Zr4FePdP2 (Pm)

Zr4FePdP2 was derived from Zr4CoPdP2 (Pm) by replacing Co by Fe.

Method
Quantum ESPRESSO relaxed the cell in PBEsol, with GBRV 1.5 ultrasoft PBEsol pseudopotentials, cutoffs of 45 Ry for the orbitals and 360 Ry for the density, and Gaussian smearing of 0.1 eV. That geometry also served for r2SCAN (VASP). A copy was also relaxed with the machine-learned potential PET-OMat-S.

Computing times, on virtual CPUs of a shared Intel Xeon server
Method | k-points | One run
PBEsol (Quantum ESPRESSO) | 8×11×6 | 3.7 min on 16 CPUs
r2SCAN (VASP) | 8×11×6 | not given
PET-OMat-S | n/a | 2.1 s on 1 CPU
PBEsol+DMFT (w2dynamics) | 10×8×6 | not given
One run is the wall time to compute the 8-atom cell from scratch, at fixed geometry with those k-points, plus any analysis of its bands, orbitals and charges, which differs between methods. DMFT's k-points and times are for primitive cells, which can have fewer atoms, and one run covers its bands and all the iterations of its loop.

The properties listed below are for a state with no moment on Fe. The formation energy's elemental references include orthorhombic P. The density of states is a broadened average over interpolated bands, and can be 20% or more from the value at the Fermi level itself.

Structure
Monoclinic, Pm (No. 6), with a = 5.266 Å, b = 3.688 Å, c = 7.450 Å, β = 110.4°
P 1a (0.598, 0, 0.139), 1b (0.864, 1/2, 0.726)
Fe 1a (0.078, 0, 0.643)
Zr 1a (0.002, 0, 0.000), 1a (0.504, 0, 0.521), 1b (0.946, 1/2, 0.383), 1b (0.429, 1/2, 0.850)
Pd 1b (0.362, 1/2, 0.228)

Properties
Formation energy (eV/atom): PBEsol gives −0.976, PET-OMat-S gives −0.910
Volume per atom (Å³): PBEsol gives 16.95, PET-OMat-S gives 17.56
Bulk modulus (GPa): PET-OMat-S gives 138
Density of states at E_F (states/eV per atom): PBEsol gives 0.88, r2SCAN gives 0.80

It has no band gap in PBEsol, and the states at the Fermi level are mainly Zr d and Fe d. Dynamical mean-field theory (PBEsol+DMFT in w2dynamics; U = 6.6 eV and J = 0.82 eV on Fe d; U = 5.1 eV and J = 0.7 eV on Pd d; a static U of 2 eV on P p) describes the paramagnet at 600 K. Such results depend on U and J, and some true Mott insulators stay metals. The paramagnet is a Fermi liquid. It has a mass enhancement of 1.1 and no large unscreened d moment.

Stability
At 0 K, PET-OMat-S finds no imaginary vibration in a supercell of 32 atoms.